Relaxed structures: MnCN2

In MnCN2, one N atom in 16 was replaced by S, Ge or As. All runs used one cell of 32 atoms, in which the atoms and the lattice relaxed.

MnCN2 (R-3m), spin-polarized, relaxed in r2SCAN+rVV10:
{"group": "R-3m", "cell": {"a": 3.302, "c": 14.279}, "sites": [["C", "3b", 0, 0, 0.5], ["Mn", "3a", 0, 0, 0], ["N", "6c", 0, 0, 0.4139]]}

S substituting for N in MnCN2 (R-3m), 1 in 16, spin-polarized, relaxed in r2SCAN:
{"group": "R3m", "cell": {"a": 6.688, "c": 28.981}, "sites": [["C", "3a", 0, 0, 0.2527], ["C", "3a", 0, 0, 0.7382], ["C", "9b", 0.0014, 0.5007, 0.7508], ["C", "9b", 0.1676, 0.3352, 0.5834], ["Mn", "3a", 0, 0, 0.0009], ["Mn", "3a", 0, 0, 0.5], ["Mn", "9b", 0.0052, 0.5026, 0.9987], ["Mn", "9b", 0.1775, 0.355, 0.8367], ["N", "3a", 0, 0, 0.2104], ["N", "3a", 0, 0, 0.295], ["N", "3a", 0, 0, 0.6964], ["N", "9b", 0.0019, 0.5009, 0.2075], ["N", "9b", 0.0033, 0.5016, 0.7933], ["N", "9b", 0.1668, 0.3336, 0.0416], ["N", "9b", 0.1698, 0.3396, 0.6258], ["S", "3a", 0, 0, 0.7929]]}

S substituting for N in MnCN2 (R-3m), 1 in 16, spin-polarized, relaxed in PBEsol:
{"group": "R3m", "cell": {"a": 6.5, "c": 28.879}, "sites": [["C", "3a", 0, 0, 0.261], ["C", "3a", 0, 0, 0.7471], ["C", "9b", 0.0023, 0.5012, 0.7501], ["C", "9b", 0.1673, 0.3347, 0.5826], ["Mn", "3a", 0, 0, 0.4998], ["Mn", "3a", 0, 0, 0.9993], ["Mn", "9b", 0.0229, 0.5115, 0.497], ["Mn", "9b", 0.1685, 0.337, 0.3344], ["N", "3a", 0, 0, 0.3037], ["N", "3a", 0, 0, 0.7043], ["N", "3a", 0, 0, 0.7899], ["N", "9b", 0.0005, 0.5003, 0.2923], ["N", "9b", 0.0061, 0.503, 0.7072], ["N", "9b", 0.1674, 0.3348, 0.1264], ["N", "9b", 0.1684, 0.3368, 0.5396], ["S", "3a", 0, 0, 0.2062]]}

S substituting for N in MnCN2 (R-3m), 1 in 16, spin-polarized, relaxed in r2SCAN+rVV10:
{"group": "R3m", "cell": {"a": 6.637, "c": 28.985}, "sites": [["C", "3a", 0, 0, 0.2381], ["C", "3a", 0, 0, 0.7527], ["C", "9b", 0.0013, 0.5006, 0.2508], ["C", "9b", 0.1677, 0.3354, 0.0834], ["Mn", "3a", 0, 0, 0.501], ["Mn", "3a", 0, 0, 0.9999], ["Mn", "9b", 0.0054, 0.5027, 0.4987], ["Mn", "9b", 0.1772, 0.3544, 0.3368], ["N", "3a", 0, 0, 0.1963], ["N", "3a", 0, 0, 0.7104], ["N", "3a", 0, 0, 0.795], ["N", "9b", 0.0017, 0.5009, 0.7075], ["N", "9b", 0.0032, 0.5016, 0.2934], ["N", "9b", 0.1669, 0.3339, 0.5416], ["N", "9b", 0.1699, 0.3397, 0.1258], ["S", "3a", 0, 0, 0.2927]]}

Ge substituting for N in MnCN2 (R-3m), 1 in 16, spin-polarized, relaxed in r2SCAN:
{"group": "R3m", "cell": {"a": 6.765, "c": 29.01}, "sites": [["C", "3a", 0, 0, 0.252], ["C", "3a", 0, 0, 0.7311], ["C", "9b", 0.0012, 0.5006, 0.7517], ["C", "9b", 0.1685, 0.337, 0.5841], ["Ge", "3a", 0, 0, 0.7926], ["Mn", "3a", 0, 0, 0.0018], ["Mn", "3a", 0, 0, 0.5012], ["Mn", "9b", 0.0094, 0.5047, 0.9987], ["Mn", "9b", 0.1768, 0.3537, 0.8364], ["N", "3a", 0, 0, 0.2097], ["N", "3a", 0, 0, 0.2942], ["N", "3a", 0, 0, 0.6894], ["N", "9b", 0.0055, 0.5027, 0.7943], ["N", "9b", 0.0079, 0.5039, 0.2084], ["N", "9b", 0.168, 0.336, 0.0426], ["N", "9b", 0.1742, 0.3483, 0.6265]]}

Ge substituting for N in MnCN2 (R-3m), 1 in 16, spin-polarized, relaxed in PBEsol:
{"group": "R3m", "cell": {"a": 6.564, "c": 28.868}, "sites": [["C", "3a", 0, 0, 0.2525], ["C", "3a", 0, 0, 0.7304], ["C", "9b", 0.0032, 0.5016, 0.7519], ["C", "9b", 0.1702, 0.3405, 0.5836], ["Ge", "3a", 0, 0, 0.792], ["Mn", "3a", 0, 0, 0.0015], ["Mn", "3a", 0, 0, 0.5009], ["Mn", "9b", 0.0078, 0.5039, 0.9998], ["Mn", "9b", 0.1767, 0.3534, 0.8371], ["N", "3a", 0, 0, 0.2095], ["N", "3a", 0, 0, 0.2953], ["N", "3a", 0, 0, 0.6876], ["N", "9b", 0.0039, 0.5019, 0.2072], ["N", "9b", 0.0074, 0.5037, 0.7951], ["N", "9b", 0.1669, 0.3338, 0.0424], ["N", "9b", 0.1754, 0.3509, 0.6263]]}

Ge substituting for N in MnCN2 (R-3m), 1 in 16, spin-polarized, relaxed in r2SCAN+rVV10:
{"group": "R3m", "cell": {"a": 6.716, "c": 29.01}, "sites": [["C", "3a", 0, 0, 0.2691], ["C", "3a", 0, 0, 0.748], ["C", "9b", 0.0039, 0.502, 0.7492], ["C", "9b", 0.1672, 0.3345, 0.5816], ["Ge", "3a", 0, 0, 0.2077], ["Mn", "3a", 0, 0, 0.4991], ["Mn", "3a", 0, 0, 0.998], ["Mn", "9b", 0.0198, 0.5099, 0.4967], ["Mn", "9b", 0.1715, 0.3429, 0.3346], ["N", "3a", 0, 0, 0.3107], ["N", "3a", 0, 0, 0.7057], ["N", "3a", 0, 0, 0.7903], ["N", "9b", 0.0025, 0.5013, 0.2907], ["N", "9b", 0.0151, 0.5076, 0.7069], ["N", "9b", 0.1693, 0.3387, 0.539], ["N", "9b", 0.1704, 0.3408, 0.125]]}

As substituting for N in MnCN2 (R-3m), 1 in 16, spin-polarized, relaxed in r2SCAN:
{"group": "R3m", "cell": {"a": 6.78, "c": 28.937}, "sites": [["As", "3a", 0, 0, 0.2909], ["C", "3a", 0, 0, 0.2316], ["C", "3a", 0, 0, 0.7528], ["C", "9b", 0.0013, 0.5007, 0.2518], ["C", "9b", 0.1696, 0.3392, 0.0838], ["Mn", "3a", 0, 0, 0.0007], ["Mn", "3a", 0, 0, 0.5017], ["Mn", "9b", 0.0069, 0.5034, 0.4991], ["Mn", "9b", 0.1777, 0.3555, 0.3368], ["N", "3a", 0, 0, 0.1894], ["N", "3a", 0, 0, 0.7103], ["N", "3a", 0, 0, 0.7951], ["N", "9b", 0.0038, 0.5019, 0.7079], ["N", "9b", 0.0043, 0.5021, 0.2944], ["N", "9b", 0.1675, 0.335, 0.5425], ["N", "9b", 0.1742, 0.3485, 0.1262]]}

As substituting for N in MnCN2 (R-3m), 1 in 16, spin-polarized, relaxed in PBEsol:
{"group": "R3m", "cell": {"a": 6.615, "c": 28.828}, "sites": [["As", "3a", 0, 0, 0.2913], ["C", "3a", 0, 0, 0.2314], ["C", "3a", 0, 0, 0.7533], ["C", "9b", 0.0023, 0.5011, 0.2517], ["C", "9b", 0.1704, 0.3408, 0.0835], ["Mn", "3a", 0, 0, 0.0009], ["Mn", "3a", 0, 0, 0.5014], ["Mn", "9b", 0.0059, 0.5029, 0.4997], ["Mn", "9b", 0.1785, 0.357, 0.3371], ["N", "3a", 0, 0, 0.1883], ["N", "3a", 0, 0, 0.7104], ["N", "3a", 0, 0, 0.7962], ["N", "9b", 0.0027, 0.5013, 0.707], ["N", "9b", 0.0051, 0.5025, 0.2948], ["N", "9b", 0.1668, 0.3336, 0.5421], ["N", "9b", 0.1752, 0.3504, 0.1262]]}

As substituting for N in MnCN2 (R-3m), 1 in 16, spin-polarized, relaxed in r2SCAN+rVV10:
{"group": "R3m", "cell": {"a": 6.731, "c": 28.942}, "sites": [["As", "3a", 0, 0, 0.2908], ["C", "3a", 0, 0, 0.2316], ["C", "3a", 0, 0, 0.7529], ["C", "9b", 0.0014, 0.5007, 0.2518], ["C", "9b", 0.1697, 0.3394, 0.0837], ["Mn", "3a", 0, 0, 0.0006], ["Mn", "3a", 0, 0, 0.502], ["Mn", "9b", 0.0069, 0.5035, 0.4991], ["Mn", "9b", 0.1776, 0.3551, 0.337], ["N", "3a", 0, 0, 0.1893], ["N", "3a", 0, 0, 0.7104], ["N", "3a", 0, 0, 0.7952], ["N", "9b", 0.0034, 0.5017, 0.7078], ["N", "9b", 0.0043, 0.5021, 0.2944], ["N", "9b", 0.1674, 0.3348, 0.5425], ["N", "9b", 0.1743, 0.3485, 0.1261]]}
